Monoclinic GaAl2N2As from first principles

The starting structure is that of AlN (P6_3mc), with 1/3 of the Al replaced by Ga and 1/3 of the N replaced by As in one ordered arrangement.

VASP relaxed the cell in PBE, with PBE PAW potentials (N, Al, Ga_d, As), a 520 eV cutoff, Gaussian smearing of 0.02 eV. That geometry also served for the hybrid HSE06@PBE (GPAW). A copy was also relaxed with the machine-learned potential MACE-MPA-0.

Monoclinic, P21 (No. 4), with a = 5.932 Å, b = 5.527 Å, c = 5.940 Å, β = 119.3°
N 2a (0.984, 0.123, 0.145), 2a (0.321, 0.110, 0.846)
Al 2a (0.260, 0.062, 0.497), 2a (0.951, 0.471, 0.109)
Ga 2a (0.340, 0.473, 0.887)
As 2a (0.675, 0.122, 0.504)

Ga has 1 As at 2.42 and 3 N at 2.01 to 2.02 Å.

Property | Method and value
Band gap (eV) | PBE gives 1.98, HSE06@PBE gives 2.89
Formation energy (eV/atom) | PBE gives −0.682, MACE-MPA-0 gives −0.709
Volume per atom (Å³) | PBE gives 14.15, MACE-MPA-0 gives 14.13
Mean static permittivity | PBE gives 14.0
Bulk modulus (GPa) | PBE gives 129, MACE-MPA-0 gives 124
Harmonic-mean electron mass (m_e) | PBE gives 0.181
Mean electronic permittivity | PBE gives 7.99
Shear modulus (GPa) | PBE gives 73, MACE-MPA-0 gives 54
Highest TO phonon at Γ (cm⁻¹) | PBE gives 639, MACE-MPA-0 gives 576

In PBE the gap is nearly direct; the valence edge is mainly As p and N p.

At 0 K, PBE finds no imaginary vibration at the zone centre.

Computing times, on virtual CPUs of a shared server
Method | k-points | One run
PBE (VASP) | 5×5×5 | not given
HSE06@PBE (GPAW) | 3×3×3 | 2.4 min on 2 CPUs
MACE-MPA-0 | n/a | under 1 s on 1 CPU
One run is the wall time to compute the 12-atom cell from scratch, at fixed geometry with those k-points, plus any analysis of its bands, orbitals and charges, which differs between methods.